Relaxed structures: Zr2Ni2GaSb

In Zr2Ni2GaSb, one Zr atom in 8 was replaced by Sc, V or Ta. All runs used one cell of 24 atoms, in which the atoms and the lattice relaxed.

Zr2Ni2GaSb (Fdd2), relaxed in r2SCAN:
{"group": "Fdd2", "cell": {"a": 8.489, "b": 8.497, "c": 11.982}, "sites": [["Ga", "8a", 0, 0, 0], ["Ni", "16b", 0.0003, 0.2503, 0.375], ["Sb", "8a", 0, 0, 0.5], ["Zr", "8a", 0, 0, 0.2427], ["Zr", "8a", 0, 0, 0.7573]]}

Zr2Ni2GaSb (Fdd2), relaxed in PBEsol:
{"group": "Fdd2", "cell": {"a": 8.43, "b": 8.44, "c": 11.895}, "sites": [["Ga", "8a", 0, 0, 0], ["Ni", "16b", 0.0003, 0.2503, 0.375], ["Sb", "8a", 0, 0, 0.4999], ["Zr", "8a", 0, 0, 0.2433], ["Zr", "8a", 0, 0, 0.7567]]}

Zr2Ni2GaSb (Fdd2), relaxed in r2SCAN+SOC:
{"group": "Fdd2", "cell": {"a": 8.488, "b": 8.496, "c": 11.981}, "sites": [["Ga", "8a", 0, 0, 0], ["Ni", "16b", 0.0003, 0.2503, 0.375], ["Sb", "8a", 0, 0, 0.5], ["Zr", "8a", 0, 0, 0.2427], ["Zr", "8a", 0, 0, 0.7573]]}

Zr2Ni2GaSb (Fdd2), relaxed in HSE06:
{"group": "Fdd2", "cell": {"a": 8.467, "b": 8.468, "c": 11.959}, "sites": [["Ga", "8a", 0, 0, 0], ["Ni", "16b", 0.0004, 0.2504, 0.875], ["Sb", "8a", 0, 0, 0.5], ["Zr", "8a", 0, 0, 0.2429], ["Zr", "8a", 0, 0, 0.7571]]}

Sc substituting for Zr in Zr2Ni2GaSb (Fdd2), 1 in 8, relaxed in r2SCAN:
24
Lattice="-3.0122 -3.002 -6.0021 -3.0122 -3.002 6.0021 -6.0068 5.9865 0" pbc="T T T"
Ni -4.493 -1.491 -4.485
Ni -7.519 1.487 -4.506
Zr -9.017 2.983 -3.085
Ga -3.008 -0.004 -2.988
Zr -6.021 -0.011 -2.909
Ni -7.526 -1.508 -1.5
Ni -10.52 1.482 -1.5
Ni -4.527 1.494 -1.509
Ni -7.495 4.484 -1.509
Zr -9.023 -0.013 -0.088
Sc -3.008 -0.004 -0.082
Sb -3.013 -2.981 -0.003
Ga -6.014 -0.011 -0.001
Ga -0.002 0.002 -0.001
Sb -3.002 2.972 -0.003
Zr -6.02 -3.006 0.085
Zr -6.011 2.989 0.086
Ni -4.535 -1.52 1.518
Ni -7.516 1.489 1.496
Zr -6.018 -0.007 2.917
Sb -9.023 -0.013 2.987
Sb -3.008 -0.004 2.988
Ga -6.011 2.989 2.996
Zr -9.013 2.986 3.093

Sc substituting for Zr in Zr2Ni2GaSb (Fdd2), 1 in 8, relaxed in PBEsol:
24
Lattice="-2.9891 -2.9786 -5.961 -2.9891 -2.9786 5.961 -5.9666 5.9457 0" pbc="T T T"
Ga -2.991 -2.976 -5.955
Ni -4.46 -1.482 -4.457
Ni -7.467 1.479 -4.474
Zr -8.952 2.966 -3.053
Ga -2.986 -0.003 -2.973
Zr -5.976 -0.008 -2.899
Ni -7.472 -1.494 -1.49
Ni -10.445 1.477 -1.49
Ni -4.492 1.485 -1.497
Ni -7.447 4.455 -1.497
Zr -8.959 -0.009 -0.078
Sc -2.986 -0.003 -0.073
Sb -2.99 -2.958 0.001
Ga -5.97 -0.008 0.006
Sb -2.982 2.953 0.001
Zr -5.975 -2.982 0.071
Zr -5.97 2.97 0.072
Ni -4.501 -1.503 1.504
Ni -7.461 1.482 1.487
Zr -5.976 -0.005 2.908
Sb -8.959 -0.009 2.966
Sb -2.986 -0.003 2.966
Ga -5.97 2.97 2.972
Zr -8.952 2.969 3.062

Sc substituting for Zr in Zr2Ni2GaSb (Fdd2), 1 in 8, relaxed in r2SCAN+SOC:
24
Lattice="-3.0119 -3.002 -6.0014 -3.0119 -3.002 6.0014 -6.0066 5.9869 0" pbc="T T T"
Ni -4.493 -1.491 -4.484
Ni -7.519 1.487 -4.505
Zr -9.016 2.983 -3.084
Ga -3.008 -0.004 -2.987
Zr -6.021 -0.01 -2.909
Ni -7.526 -1.508 -1.5
Ni -10.52 1.482 -1.5
Ni -4.527 1.494 -1.509
Ni -7.495 4.484 -1.509
Zr -9.023 -0.013 -0.089
Sc -3.008 -0.004 -0.081
Sb -3.013 -2.981 -0.003
Ga -6.013 -0.011 -0.001
Ga -0.002 0.002 -0.001
Sb -3.002 2.972 -0.003
Zr -6.019 -3.006 0.085
Zr -6.011 2.989 0.086
Ni -4.534 -1.519 1.518
Ni -7.515 1.49 1.496
Zr -6.017 -0.006 2.917
Sb -9.023 -0.013 2.987
Sb -3.008 -0.004 2.988
Ga -6.011 2.989 2.996
Zr -9.013 2.987 3.093

Sc substituting for Zr in Zr2Ni2GaSb (Fdd2), 1 in 8, relaxed in HSE06:
24
Lattice="-3.0008 -2.9931 -5.9853 -3.0008 -2.9931 5.9853 -6.0002 5.9846 0" pbc="T T T"
Ni -4.489 -1.485 -4.472
Ni -7.495 1.494 -4.493
Zr -8.997 2.991 -3.077
Ga -3 0 -2.976
Zr -6.005 -0.001 -2.906
Ni -4.496 -4.484 -1.495
Ni -7.506 -1.503 -1.495
Ni -4.518 1.508 -1.507
Ni -7.483 4.476 -1.507
Zr -9.001 -0.001 -0.087
Sc -3 0 -0.079
Ga -6.001 -5.982 -0.002
Sb -3.002 -2.975 -0.001
Ga -6.002 -0.004 -0.002
Sb -2.999 2.975 -0.001
Zr -6.001 -2.993 0.084
Zr -6.001 2.992 0.08
Ni -4.513 -1.509 1.513
Ni -7.507 1.497 1.492
Zr -6.005 0 2.908
Sb -9.001 -0.001 2.982
Sb -3 0 2.989
Ga -6.001 2.992 2.988
Zr -8.997 2.992 3.079

V substituting for Zr in Zr2Ni2GaSb (Fdd2), 1 in 8, relaxed in r2SCAN:
24
Lattice="-2.9919 -2.9848 -5.9552 -2.9919 -2.9848 5.9552 -5.9633 5.9491 0" pbc="T T T"
Ni -4.529 -1.57 -4.539
Ni -7.461 1.474 -4.457
Zr -8.957 2.958 -3.059
Ga -8.96 -0.015 -2.962
Ga -2.987 -0.005 -2.955
Zr -5.981 -0.025 -2.895
Sb -5.968 2.969 -2.934
Ni -4.488 -4.471 -1.486
Ni -7.469 -1.509 -1.486
Ni -1.563 -1.403 -1.437
Ni -4.41 1.392 -1.437
Zr -8.96 -0.015 -0.076
V -2.987 -0.005 -0.112
Sb -2.994 -2.938 -0.005
Ga -5.942 -0.016 -0.005
Ga -0.032 0.005 -0.005
Sb -2.979 2.927 -0.005
Zr -5.979 -2.99 0.081
Zr -5.968 2.969 0.099
Ni -4.436 -1.425 1.416
Ni -7.468 1.48 1.498
Zr -5.972 -0.004 2.896
Sb -2.987 -0.005 2.938
Zr -2.984 -2.97 3.06

V substituting for Zr in Zr2Ni2GaSb (Fdd2), 1 in 8, relaxed in PBEsol:
24
Lattice="-2.972 -2.9643 -5.9136 -2.972 -2.9643 5.9136 -5.9234 5.9081 0" pbc="T T T"
Ni -4.493 -1.554 -4.502
Ni -7.411 1.464 -4.428
Zr -8.894 2.939 -3.03
Ga -8.901 -0.015 -2.944
Zr -5.94 -0.023 -2.88
Ga -2.967 -0.005 -2.938
Sb -5.929 2.949 -2.914
Ni -4.458 -4.439 -1.475
Ni -7.419 -1.5 -1.475
Ni -1.549 -1.396 -1.428
Ni -4.385 1.386 -1.428
Zr -8.901 -0.015 -0.071
V -2.967 -0.005 -0.102
Sb -2.974 -2.916 -0.004
Ga -5.905 -0.015 -0.004
Ga -0.029 0.005 -0.004
Sb -2.96 2.906 -0.004
Zr -5.939 -2.969 0.077
Zr -5.929 2.949 0.088
Ni -4.413 -1.421 1.412
Ni -7.418 1.469 1.485
Zr -5.935 -0.006 2.883
Sb -2.967 -0.005 2.915
Zr -2.965 -2.952 3.034

V substituting for Zr in Zr2Ni2GaSb (Fdd2), 1 in 8, relaxed in r2SCAN+SOC:
24
Lattice="-2.9917 -2.9847 -5.9551 -2.9917 -2.9847 5.9551 -5.9629 5.9489 0" pbc="T T T"
Ni -4.529 -1.57 -4.54
Ni -7.46 1.474 -4.457
Zr -8.956 2.958 -3.059
Ga -8.96 -0.015 -2.962
Ga -2.987 -0.005 -2.956
Zr -5.981 -0.025 -2.895
Sb -5.968 2.969 -2.933
Ni -4.488 -4.471 -1.485
Ni -7.469 -1.509 -1.485
Ni -1.564 -1.402 -1.436
Ni -4.409 1.392 -1.436
Zr -8.96 -0.015 -0.075
V -2.987 -0.005 -0.111
Sb -2.994 -2.938 -0.005
Ga -5.942 -0.015 -0.006
Ga -0.031 0.005 -0.006
Sb -2.979 2.928 -0.005
Zr -5.978 -2.99 0.081
Zr -5.968 2.969 0.099
Ni -4.435 -1.425 1.415
Ni -7.468 1.48 1.498
Zr -5.972 -0.004 2.896
Sb -2.987 -0.005 2.938
Zr -2.984 -2.97 3.06

V substituting for Zr in Zr2Ni2GaSb (Fdd2), 1 in 8, relaxed in HSE06:
24
Lattice="-2.9831 -2.976 -5.9415 -2.9831 -2.976 5.9415 -5.9423 5.9282 0" pbc="T T T"
Ni -4.532 -1.576 -4.54
Ni -7.428 1.47 -4.445
Ga -8.931 -0.018 -2.957
Ga -2.977 -0.006 -2.958
Zr -8.929 2.945 -3.049
Zr -5.963 -0.028 -2.892
Sb -5.948 2.958 -2.922
Ni -4.475 -4.451 -1.481
Ni -7.446 -1.513 -1.481
Ni -1.565 -1.4 -1.43
Ni -4.389 1.388 -1.43
Zr -8.931 -0.018 -0.07
V -2.977 -0.006 -0.113
Sb -2.984 -2.933 -0.002
Ga -5.926 -0.016 -0.001
Ga -0.028 0.005 -0.001
Sb -2.97 2.921 -0.002
Zr -5.96 -2.982 0.073
Zr -5.948 2.958 0.103
Ni -4.405 -1.412 1.401
Ni -7.452 1.47 1.496
Zr -5.95 -0.005 2.892
Sb -2.977 -0.006 2.935
Zr -2.975 -2.96 3.05

Ta substituting for Zr in Zr2Ni2GaSb (Fdd2), 1 in 8, relaxed in r2SCAN:
24
Lattice="-2.9908 -2.9932 -5.971 -2.9908 -2.9932 5.971 -5.9783 5.9831 0" pbc="T T T"
Ni -4.526 -1.548 -4.53
Ni -7.475 1.493 -4.474
Zr -8.971 2.981 -3.073
Ga -8.97 -0.002 -2.974
Ga -2.99 -0.001 -2.973
Sb -5.979 2.991 -2.956
Zr -5.99 -0.008 -2.902
Ni -4.49 -4.487 -1.489
Ni -7.472 -1.501 -1.489
Ni -1.539 -1.446 -1.462
Ni -4.441 1.445 -1.462
Zr -8.97 -0.002 -0.08
Ta -2.99 -0.001 -0.095
Sb -2.991 -2.976 -0.004
Ga -5.958 -0.004 -0.006
Ga -0.022 0.002 -0.006
Sb -2.989 2.974 -0.004
Zr -5.981 -2.994 0.089
Zr -5.979 2.991 0.097
Ni -4.444 -1.447 1.441
Ni -7.474 1.495 1.498
Zr -5.978 0.008 2.898
Sb -2.99 -0.001 2.975
Zr -8.959 2.996 3.069

Ta substituting for Zr in Zr2Ni2GaSb (Fdd2), 1 in 8, relaxed in PBEsol:
24
Lattice="-2.9705 -2.973 -5.9309 -2.9705 -2.973 5.9309 -5.9397 5.9446 0" pbc="T T T"
Ni -4.491 -1.532 -4.495
Ni -7.426 1.486 -4.444
Ga -8.911 -0.001 -2.956
Ga -2.97 0 -2.957
Zr -8.912 2.964 -3.046
Zr -5.949 -0.006 -2.889
Sb -5.94 2.972 -2.938
Ni -4.459 -4.457 -1.479
Ni -7.422 -1.489 -1.479
Ni -1.525 -1.44 -1.455
Ni -4.415 1.44 -1.455
Zr -8.911 -0.001 -0.075
Ta -2.97 0 -0.088
Sb -2.971 -2.958 -0.003
Ga -5.922 -0.002 -0.005
Ga -0.018 0.001 -0.005
Sb -2.97 2.958 -0.003
Zr -5.941 -2.973 0.083
Zr -5.94 2.972 0.088
Ni -4.419 -1.441 1.436
Ni -7.424 1.485 1.487
Zr -5.939 0.007 2.885
Sb -2.97 0 2.956
Zr -8.902 2.977 3.042

Ta substituting for Zr in Zr2Ni2GaSb (Fdd2), 1 in 8, relaxed in r2SCAN+SOC:
24
Lattice="-2.9906 -2.9929 -5.9708 -2.9906 -2.9929 5.9708 -5.9782 5.9828 0" pbc="T T T"
Ni -4.526 -1.548 -4.531
Ni -7.475 1.493 -4.473
Zr -8.971 2.981 -3.073
Ga -8.97 -0.002 -2.974
Ga -2.99 -0.001 -2.973
Sb -5.979 2.991 -2.956
Zr -5.99 -0.008 -2.902
Ni -4.49 -4.487 -1.489
Ni -7.471 -1.501 -1.489
Ni -1.539 -1.446 -1.462
Ni -4.441 1.444 -1.462
Zr -8.97 -0.002 -0.08
Ta -2.99 -0.001 -0.095
Sb -2.991 -2.975 -0.004
Ga -5.958 -0.004 -0.006
Ga -0.022 0.002 -0.006
Sb -2.989 2.974 -0.004
Zr -5.98 -2.994 0.089
Zr -5.979 2.991 0.097
Ni -4.444 -1.447 1.44
Ni -7.473 1.495 1.498
Zr -5.977 0.008 2.898
Sb -2.99 -0.001 2.975
Zr -8.959 2.996 3.068

Ta substituting for Zr in Zr2Ni2GaSb (Fdd2), 1 in 8, relaxed in HSE06:
24
Lattice="-2.9844 -2.9857 -5.9577 -2.9844 -2.9857 5.9577 -5.9585 5.9612 0" pbc="T T T"
Ni -4.519 -1.541 -4.517
Ni -7.447 1.485 -4.465
Zr -8.946 2.966 -3.062
Ga -8.946 -0.008 -2.971
Ga -2.982 -0.003 -2.97
Sb -5.961 2.978 -2.953
Zr -5.973 -0.012 -2.9
Ni -4.48 -4.468 -1.485
Ni -7.452 -1.509 -1.485
Ni -1.533 -1.453 -1.46
Ni -4.431 1.448 -1.46
Zr -8.946 -0.008 -0.077
Ta -2.982 -0.003 -0.091
Sb -2.985 -2.968 -0.002
Ga -5.941 -0.007 -0.002
Ga -0.022 0.002 -0.002
Sb -2.979 2.963 -0.002
Zr -5.966 -2.988 0.084
Zr -5.961 2.978 0.096
Ni -4.429 -1.45 1.441
Ni -7.46 1.486 1.493
Zr -5.961 0.004 2.895
Sb -2.982 -0.003 2.963
Zr -8.933 2.982 3.058
